Relaxed structures: VPO5

One point defect at a time was put into VPO5: P vacancy; V vacancy. The perfect cell has 28 atoms. Its lattice was held, and the atoms relaxed.

VPO5 (C2/m), relaxed in PBEsol (VASP):
{"group": "C2/m", "cell": {"a": 8.893, "b": 6.203, "c": 6.202, "beta": 104.68}, "sites": [["O", "4i", 0.1252, 0, 0.8941], ["O", "4i", 0.1331, 0.5, 0.7289], ["O", "4i", 0.153, 0, 0.5044], ["O", "8j", 0.1482, 0.2999, 0.1987], ["P", "4i", 0.246, 0, 0.7512], ["V", "4i", 0.1851, 0, 0.2201]]}

A neutral P vacancy in VPO5 (C2/m), 28-atom cell, spin-polarized, relaxed in PBEsol (VASP):
27
Lattice="0 -6.2033 0 2.8372 3.1017 6.0171 -8.8928 0 -0.0551" pbc="T T T"
O -1.274 0.108 0.479
O -5.73 -3.219 0.653
O -3.418 -4.927 1.137
O -3.357 -1.21 1.217
O -7.848 -4.531 1.291
O -7.849 -2.012 1.272
V -3.118 -3.071 1.366
V -7.422 -0.157 1.39
P -2.524 0.059 1.442
P -6.989 -3.266 1.544
O -5.863 -0.202 1.495
O -1.561 -3.115 1.575
O -2.025 0.065 2.911
O -6.555 -3.356 3.047
O -3.881 -3.127 3.039
O 1.109 -0.264 3.267
O 1.941 -0.907 4.142
O 0.093 -2.611 4.245
O -4.354 0.008 4.325
P -3.457 -3.129 4.527
V 1.613 -2.596 4.622
V -2.813 -0.017 4.65
O -2.585 -1.876 4.774
O 0.017 1.065 4.807
O -2.579 1.846 4.836
O -4.751 -3.146 5.379
O -0.644 0.125 5.431

A neutral V vacancy in VPO5 (C2/m), 28-atom cell, spin-polarized, relaxed in PBEsol (VASP) (doubtful: the result may have an error that comes from the set-up or the analysis):
27
Lattice="0 -6.2033 0 2.8372 3.1017 6.0171 -8.8928 0 -0.0551" pbc="T T T"
O -5.66 -3.172 0.586
O -1.323 0.059 0.619
O -3.529 -5.002 1.145
O -7.952 -2.125 1.104
O -3.44 -1.282 1.123
V -3.146 -3.153 1.288
O -7.774 -4.554 1.366
P -2.628 -0.016 1.442
O -1.597 -3.207 1.537
P -6.883 -3.067 1.522
O -7.237 0.659 2.163
O -2.192 -0.013 2.934
O -6.396 -3.104 2.959
O -3.793 -3.124 2.955
O 0.573 0.161 3.012
O 0.226 -3.081 4.336
O -4.48 -0.037 4.269
P -3.582 -3.117 4.507
V -2.955 -0.024 4.615
P 1.097 0.045 4.593
V 1.743 -3.064 4.775
O -2.685 -1.883 4.812
O 1.974 -1.184 4.758
O -2.724 1.833 4.84
O 1.964 1.256 4.868
O -4.924 -3.076 5.191
O -0.263 -0.034 5.29
